Relaxed structures: PdSnS

One point defect at a time was put into PdSnS: S-on-Pd antisite; Sn-on-Pd antisite; Sn interstitial. The perfect cell has 24 atoms. Its lattice was held, and the atoms relaxed.

PdSnS (Pca21), relaxed in r2SCAN+rVV10+SOC:
{"group": "Pca2_1", "cell": {"a": 6.153, "b": 6.159, "c": 6.122}, "sites": [["Pd", "4a", 0.0065, 0.7661, 0.0005], ["S", "4a", 0.123, 0.8706, 0.6244], ["Sn", "4a", 0.1135, 0.3654, 0.8904]]}

A neutral S-on-Pd antisite in PdSnS (Pca21), 24-atom cell, relaxed in r2SCAN:
24
Lattice="0 6.1859 6.1503 0 -6.1859 6.1503 6.1802 0 6.1503" pbc="T T T"
Pd 0.011 1.438 3.074
S 0.862 -0.738 3.723
Sn 0.742 -4.087 5.447
Sn 0.661 2.203 5.513
Pd 0.078 4.745 6.094
Pd 3.122 1.434 6.175
S 5.437 0.791 6.91
S 2.425 -0.733 6.96
Sn 5.554 -2.171 8.529
Sn 2.416 -3.892 8.552
Sn 2.406 2.278 8.564
Pd 3.111 -1.409 9.19
Pd 3.077 4.773 9.198
S 0.78 -0.773 9.907
S 3.858 -5.358 9.998
S 3.889 0.824 10.003
Sn 3.59 -2.329 11.551
Sn 3.774 4.009 11.653
Pd 3.16 1.516 12.314
S 5.901 -1.93 12.399
S 2.385 -0.765 13.023
S 5.345 0.964 13.166
Sn 5.447 -2.323 14.852
Pd 6.131 1.532 15.367

A neutral S-on-Pd antisite in PdSnS (Pca21), 24-atom cell, relaxed in PBEsol:
24
Lattice="0 6.1166 6.0917 0 -6.1166 6.0917 6.1229 0 6.0917" pbc="T T T"
S 0.856 -0.728 3.716
Sn 0.748 -4.024 5.387
Sn 0.669 2.178 5.452
Pd 0.098 4.719 6.037
Pd 3.124 1.393 6.112
S 2.376 -0.714 6.9
S 5.379 0.777 6.857
Sn 5.482 -2.163 8.442
Sn 2.377 -3.84 8.464
Sn 2.366 2.26 8.472
Pd 3.058 -1.363 9.104
Pd 6.107 1.395 9.13
Pd 3.029 4.748 9.102
S 0.778 -0.755 9.834
S 3.828 -5.311 9.915
S 3.858 0.807 9.919
Sn 3.585 -2.306 11.435
Sn 3.751 3.954 11.533
Pd 3.147 1.466 12.192
S 5.9 -1.837 12.259
S 2.351 -0.749 12.914
S 5.291 0.914 13.049
Sn 5.384 -2.298 14.691
Pd 6.055 1.477 15.223

A neutral S-on-Pd antisite in PdSnS (Pca21), 24-atom cell, relaxed in r2SCAN+rVV10+SOC:
24
Lattice="0 6.1593 6.1219 0 -6.1593 6.1219 6.153 0 6.1219" pbc="T T T"
Pd 0.008 1.429 3.059
S 0.858 -0.735 3.717
Sn 0.741 -4.063 5.42
Sn 0.661 2.195 5.485
Pd 3.112 1.426 6.144
Pd 0.079 4.727 6.068
S 2.403 -0.728 6.926
S 5.411 0.786 6.88
Sn 2.402 -3.871 8.51
Sn 5.526 -2.167 8.491
Sn 2.393 2.272 8.522
Pd 3.095 -1.399 9.148
Pd 3.062 4.756 9.155
S 0.778 -0.766 9.865
S 3.843 -5.338 9.953
S 3.874 0.818 9.959
Sn 3.579 -2.319 11.496
Sn 3.758 3.988 11.598
S 5.884 -1.909 12.338
Pd 3.148 1.504 12.256
S 2.371 -0.76 12.966
S 5.323 0.946 13.105
Sn 5.422 -2.313 14.781
Pd 6.104 1.519 15.296

A neutral Sn-on-Pd antisite in PdSnS (Pca21), 24-atom cell, relaxed in r2SCAN:
24
Lattice="0 6.1859 6.1503 0 -6.1859 6.1503 6.1802 0 6.1503" pbc="T T T"
S 0.784 -0.757 3.753
Sn 0.783 -4.108 5.422
Sn 0.719 2.321 5.456
Sn 0.075 -1.448 6.125
Pd 3.135 1.495 6.129
Pd 0.009 4.748 6.207
S 2.43 -0.713 6.887
S 5.434 0.836 6.922
Sn 2.387 -3.938 8.533
Sn 2.393 2.274 8.547
Sn 5.429 -2.285 8.572
Pd 2.983 -1.441 9.185
Pd 6.144 1.448 9.258
Pd 3.054 4.731 9.275
S 3.846 -5.383 9.984
S 0.761 -0.773 10.028
S 3.846 0.788 9.976
Sn 3.63 -2.248 11.547
Sn 3.793 3.875 11.651
Pd 3.16 1.383 12.305
S 2.311 -0.809 13.094
S 5.454 0.876 13.064
Sn 5.453 -2.299 14.883
Pd 6.149 1.428 15.362

A neutral Sn-on-Pd antisite in PdSnS (Pca21), 24-atom cell, relaxed in PBEsol:
24
Lattice="0 6.1166 6.0917 0 -6.1166 6.0917 6.1229 0 6.0917" pbc="T T T"
S 0.796 -0.736 3.713
Sn 0.792 -4.056 5.36
Sn 0.732 2.301 5.393
Sn 0.087 -1.414 6.071
Pd 3.135 1.446 6.069
Pd 0.033 4.725 6.144
S 2.419 -0.69 6.846
S 5.38 0.816 6.869
Sn 2.343 -3.881 8.44
Sn 5.361 -2.263 8.483
Sn 2.353 2.254 8.455
Pd 2.932 -1.392 9.097
Pd 6.064 1.397 9.165
Pd 3.004 4.708 9.176
S 3.814 -5.333 9.901
S 0.751 -0.758 9.943
S 3.816 0.766 9.897
Sn 3.617 -2.238 11.426
Sn 3.772 3.826 11.528
Pd 3.153 1.341 12.185
S 2.286 -0.797 12.976
S 5.388 0.882 12.963
Sn 5.382 -2.29 14.73
Pd 6.063 1.388 15.216

A neutral Sn-on-Pd antisite in PdSnS (Pca21), 24-atom cell, relaxed in r2SCAN+rVV10+SOC:
24
Lattice="0 6.1593 6.1219 0 -6.1593 6.1219 6.153 0 6.1219" pbc="T T T"
S 0.782 -0.75 3.736
Sn 0.785 -4.084 5.393
Sn 0.718 2.314 5.43
Sn 0.072 -1.449 6.1
Pd 3.125 1.486 6.101
Pd 0.01 4.733 6.178
S 2.417 -0.706 6.859
S 5.409 0.833 6.892
Sn 2.372 -3.918 8.491
Sn 5.404 -2.277 8.531
Sn 2.382 2.268 8.506
Pd 2.967 -1.432 9.139
Pd 6.114 1.44 9.216
Pd 3.037 4.715 9.233
S 3.832 -5.363 9.94
S 3.831 0.779 9.932
S 0.758 -0.768 9.985
Sn 3.619 -2.24 11.491
Sn 3.778 3.855 11.597
Pd 3.149 1.372 12.248
S 2.3 -0.806 13.036
S 5.43 0.872 13.006
Sn 5.425 -2.291 14.81
Pd 6.12 1.418 15.289

A neutral Sn interstitial in PdSnS (Pca21), 24-atom cell, relaxed in r2SCAN:
25
Lattice="0 6.1859 6.1503 0 -6.1859 6.1503 6.1802 0 6.1503" pbc="T T T"
S 0.801 -0.621 3.935
Sn 0.796 2.5 5.419
Sn 0.661 -3.943 5.512
Pd 0.008 -1.398 6.115
Pd 3.219 1.749 6.226
Pd 0.099 4.905 6.245
S 2.308 -1.936 6.934
S 5.365 0.881 7.014
Sn 1.63 0.268 7.584
Sn 5.523 -2.079 8.619
Sn 2.442 -4.016 8.673
Sn 2.418 2.684 8.7
Pd 3.093 -1.43 9.302
Pd 6.128 1.562 9.277
Pd 3.13 5.018 9.331
S 0.79 -0.729 9.98
S 3.819 0.948 9.957
S 3.971 -5.272 10.208
Sn 4.121 3.848 11.435
Sn 3.767 -2.011 11.688
Pd 3.144 1.488 12.286
S 5.4 0.994 13.023
S 2.326 -0.594 13.16
Sn 5.455 -2.195 14.668
Pd 6.121 1.642 15.414

A neutral Sn interstitial in PdSnS (Pca21), 24-atom cell, relaxed in PBEsol:
25
Lattice="0 6.1166 6.0917 0 -6.1166 6.0917 6.1229 0 6.0917" pbc="T T T"
S 0.78 -0.609 3.892
Sn 0.639 -3.89 5.42
Sn 0.811 2.476 5.376
Pd 0.033 -1.331 6.052
Pd 3.239 1.734 6.156
Pd 0.121 4.886 6.189
S 2.264 -2.045 6.854
S 5.324 0.874 6.974
Sn 1.691 0.23 7.488
Sn 5.433 -2.081 8.514
Sn 2.412 -4.005 8.646
Sn 2.362 2.69 8.583
Pd 3.022 -1.391 9.206
Pd 6.036 1.525 9.199
Pd 3.069 5.01 9.24
S 0.778 -0.719 9.944
S 3.763 0.94 9.87
S 3.987 -5.24 10.155
Sn 4.117 3.815 11.291
Sn 3.742 -1.95 11.573
Pd 3.123 1.476 12.172
S 5.334 0.983 12.909
S 2.288 -0.549 13.067
Sn 5.397 -2.157 14.519
Pd 6.061 1.567 15.222

A neutral Sn interstitial in PdSnS (Pca21), 24-atom cell, relaxed in r2SCAN+rVV10+SOC:
25
Lattice="0 6.1593 6.1219 0 -6.1593 6.1219 6.153 0 6.1219" pbc="T T T"
S 0.798 -0.615 3.916
Sn 0.795 2.49 5.395
Sn 0.655 -3.921 5.484
Pd 0.011 -1.384 6.087
Pd 3.209 1.741 6.197
Pd 0.101 4.887 6.216
S 2.3 -1.936 6.9
S 5.341 0.874 6.985
Sn 1.629 0.267 7.546
Sn 2.433 -3.999 8.636
Sn 5.496 -2.077 8.577
Sn 2.403 2.678 8.656
Pd 6.1 1.554 9.234
Pd 3.076 -1.42 9.256
Pd 3.113 5.003 9.289
S 0.786 -0.723 9.946
S 3.801 0.938 9.91
S 3.959 -5.253 10.169
Sn 4.109 3.829 11.377
Sn 3.752 -2.002 11.632
Pd 3.127 1.481 12.226
S 5.367 0.987 12.964
S 2.313 -0.589 13.104
Sn 5.43 -2.183 14.599
Pd 6.093 1.627 15.34
